MnInO3 (R3m)

MnInO3 was derived from CuInO3 (R3m) by replacing Cu by Mn.

Structure relaxed by PBEsol in the program VASP. Relaxed separately: the machine-learned potential CHGNet 0.3.0.

Computing times, on virtual CPUs of a shared server
Method | k-points | One run
PBEsol (VASP) | 13×13×13 | 4.3 min on 2 CPUs
CHGNet 0.3.0 | n/a | under 1 s on 1 CPU
One run is the wall time to compute the 5-atom cell from scratch, at fixed geometry with those k-points, plus any analysis of its bands, orbitals and charges, which differs between methods.

PBEsol often misses the gap of magnetic compounds like this one. The formation energy's elemental references include antiferromagnetic fcc Mn. The density of states is a broadened average over interpolated bands, and can be 20% or more from the value at the Fermi level itself. Bulk MnInO3 was computed with parallel spins. At its relaxed geometry under PBEsol, the lower of two antiparallel starts ends about 85 meV per magnetic atom lower, so the moment, gap and stability given are not the ground state's.

The crystal is trigonal (R3m). Its primitive cell in POSCAR format:
MnInO3
1.0
0 -2.8994 -1.6739
0 2.8994 -1.6739
5.9209 0.9665 1.6739
O Mn In
3 1 1
Direct
0.2229 0.1115 0.3344
0.79 0.895 0.685
0.6766 0.3383 0.015
0.0063 0.0032 0.0095
0.0032 0.5016 0.5048

At 0 K, CHGNet 0.3.0 finds no imaginary vibration in a supercell of 20 atoms.

Property | PBEsol | CHGNet 0.3.0
Formation energy (eV/atom) | −1.668 | n/a
Spin moment per atom (μB) | 0.74 | n/a
Volume per atom (Å³) | 11.49 | 12.24
Bulk modulus (GPa) | n/a | 137
Density of states at E_F (states/eV per atom) | 0.17 | n/a

It has no band gap in PBEsol, and the states at the Fermi level are mainly Mn d.

A sample of this composition has been made, with a cell that fits P63cm (Yu et al., 2013).